Relaxed structures: MgCdHg6S8

One point defect at a time was put into MgCdHg6S8: Cd-on-Hg antisite (site 1 of 3); S-on-Hg antisite (site 2 of 3). The perfect cell has 32 atoms. Its lattice was held, and the atoms relaxed.

MgCdHg6S8 (P-42m), relaxed in HSE06:
{"group": "P-42m", "cell": {"a": 5.885, "c": 11.767}, "sites": [["Cd", "1a", 0, 0, 0], ["Hg", "1b", 0.5, 0.5, 0.5], ["Hg", "1d", 0.5, 0.5, 0], ["Hg", "4m", 0, 0.5, 0.2531], ["Mg", "1c", 0, 0, 0.5], ["S", "4n", 0.2426, 0.2426, 0.6199], ["S", "4n", 0.2492, 0.2492, 0.126]]}

MgCdHg6S8 (P-42m), relaxed in PBEsol:
{"group": "P-42m", "cell": {"a": 5.84, "c": 11.678}, "sites": [["Cd", "1a", 0, 0, 0], ["Hg", "1b", 0.5, 0.5, 0.5], ["Hg", "1d", 0.5, 0.5, 0], ["Hg", "4m", 0, 0.5, 0.2525], ["Mg", "1c", 0, 0, 0.5], ["S", "4n", 0.2436, 0.2436, 0.6207], ["S", "4n", 0.2488, 0.2488, 0.1255]]}

A neutral Cd-on-Hg antisite (site 1 of 3) in MgCdHg6S8 (P-42m), 32-atom cell, relaxed in HSE06:
{"group": "I-4m2", "cell": {"a": 8.322, "c": 23.534}, "sites": [["Cd", "2c", 0, 0.5, 0.25], ["Cd", "4e", 0, 0, 0.2502], ["Hg", "2d", 0, 0.5, 0.75], ["Hg", "4f", 0, 0.5, 0.5003], ["Hg", "16j", 0.2496, 0.2502, 0.3764], ["Mg", "2a", 0, 0, 0], ["Mg", "2b", 0, 0, 0.5], ["S", "8i", 0, 0.2424, 0.5601], ["S", "8i", 0, 0.2428, 0.0599], ["S", "8i", 0, 0.2491, 0.813], ["S", "8i", 0, 0.2504, 0.3126]]}

A neutral Cd-on-Hg antisite (site 1 of 3) in MgCdHg6S8 (P-42m), 32-atom cell, relaxed in PBEsol:
{"group": "I-4m2", "cell": {"a": 8.259, "c": 23.356}, "sites": [["Cd", "2c", 0, 0.5, 0.25], ["Cd", "4e", 0, 0, 0.2502], ["Hg", "2d", 0, 0.5, 0.75], ["Hg", "4f", 0, 0.5, 0.5005], ["Hg", "16j", 0.2495, 0.2504, 0.376], ["Mg", "2a", 0, 0, 0], ["Mg", "2b", 0, 0, 0.5], ["S", "8i", 0, 0.2432, 0.5606], ["S", "8i", 0, 0.244, 0.0602], ["S", "8i", 0, 0.2487, 0.8127], ["S", "8i", 0, 0.2503, 0.3121]]}

A neutral Cd-on-Hg antisite (site 1 of 3) in MgCdHg6S8 (P-42m), 32-atom cell, relaxed in r2SCAN:
{"group": "I-4m2", "cell": {"a": 8.325, "c": 23.548}, "sites": [["Cd", "2c", 0, 0.5, 0.25], ["Cd", "4e", 0, 0, 0.2503], ["Hg", "2d", 0, 0.5, 0.75], ["Hg", "4f", 0, 0.5, 0.5005], ["Hg", "16j", 0.2495, 0.2504, 0.3763], ["Mg", "2a", 0, 0, 0], ["Mg", "2b", 0, 0, 0.5], ["S", "8i", 0, 0.2415, 0.5601], ["S", "8i", 0, 0.2423, 0.0597], ["S", "8i", 0, 0.2486, 0.8128], ["S", "8i", 0, 0.2504, 0.3122]]}

A neutral S-on-Hg antisite (site 2 of 3) in MgCdHg6S8 (P-42m), 32-atom cell, relaxed in HSE06:
32
Lattice="-5.8846 5.8846 0 -5.8846 -5.8846 0 5.8846 0 11.7669" pbc="T T T"
S -4.241 -1.327 1.427
S -7.447 1.335 1.408
S -1.643 1.327 1.427
S -4.322 4.55 1.408
Hg -5.885 -2.942 1.804
Hg -5.885 2.942 2.248
Hg -2.942 0 3.546
S -8.827 0 3.882
S -1.26 -1.526 4.374
S -4.625 1.526 4.374
S -4.207 -4.624 4.908
S -7.562 -1.261 4.908
Hg -2.776 -2.767 5.956
Mg -0.013 -0.153 5.974
Mg -5.871 0.153 5.974
Hg -3.108 2.767 5.956
S -4.438 -1.358 7.275
S -1.447 1.358 7.275
S -1.368 -4.346 7.401
S 1.368 -1.538 7.401
Hg 2.942 0 8.587
Hg 0 2.942 8.676
Hg -2.942 0 8.868
Hg 0 -2.942 9.013
S 1.47 1.447 10.131
S -1.47 4.437 10.131
S -1.48 -1.449 10.361
S -4.404 1.449 10.361
Cd 0.041 0.096 11.708
Hg -2.729 2.91 11.665
Hg 2.729 2.974 11.665
Cd -0.041 5.789 11.708

A neutral S-on-Hg antisite (site 2 of 3) in MgCdHg6S8 (P-42m), 32-atom cell, relaxed in PBEsol:
32
Lattice="-5.8398 5.8398 0 -5.8398 -5.8398 0 5.8398 0 11.6779" pbc="T T T"
S -4.203 -1.295 1.431
S -7.429 1.306 1.42
S -1.637 1.295 1.431
S -4.251 4.534 1.42
Hg -5.84 -2.92 1.787
Hg -5.84 2.92 2.158
Hg -2.92 0 3.551
S -8.76 0 3.831
S -1.23 -1.542 4.298
S -4.61 1.542 4.298
S -4.19 -4.554 4.844
S -7.49 -1.286 4.844
Hg -2.77 -2.712 5.898
Mg -0.014 -0.16 5.914
Mg -5.826 0.16 5.914
Hg -3.07 2.712 5.898
S -4.406 -1.336 7.242
S -1.434 1.336 7.242
S -1.373 -4.295 7.334
S 1.373 -1.545 7.334
Hg 2.92 0 8.51
Hg 0 2.92 8.625
Hg -2.92 0 8.834
Hg 0 -2.92 8.942
S 1.45 1.417 10.065
S -1.45 4.423 10.065
S -1.468 -1.449 10.304
S -4.372 1.449 10.304
Cd 0.026 0.091 11.639
Hg -2.718 2.921 11.592
Hg 2.718 2.918 11.592
Cd -0.026 5.749 11.639

A neutral S-on-Hg antisite (site 2 of 3) in MgCdHg6S8 (P-42m), 32-atom cell, relaxed in r2SCAN:
32
Lattice="-5.8868 5.8868 0 -5.8868 -5.8868 0 5.8868 0 11.7742" pbc="T T T"
S -7.492 1.316 1.41
S -4.282 4.57 1.41
S -4.244 -1.31 1.46
S -1.643 1.31 1.46
Hg -5.887 -2.943 1.782
Hg -5.887 2.943 2.028
Hg -2.943 0 3.719
S -8.83 0 3.913
S -1.212 -1.535 4.339
S -4.675 1.535 4.339
S -4.205 -4.601 4.932
S -7.569 -1.286 4.932
Hg -2.74 -2.736 5.958
Mg -0.008 -0.151 5.968
Mg -5.879 0.151 5.968
Hg -3.147 2.736 5.958
S -4.449 -1.358 7.271
S -1.438 1.358 7.271
S -1.34 -4.331 7.409
S 1.34 -1.556 7.409
Hg 2.943 0 8.499
Hg 0 2.943 8.713
Hg -2.943 0 8.85
Hg 0 -2.943 9.093
S 1.472 1.417 10.134
S -1.472 4.47 10.134
S -1.498 -1.438 10.383
S -4.389 1.438 10.383
Cd 0.043 0.08 11.73
Hg 2.749 2.924 11.676
Hg -2.749 2.963 11.676
Cd -0.043 5.807 11.73
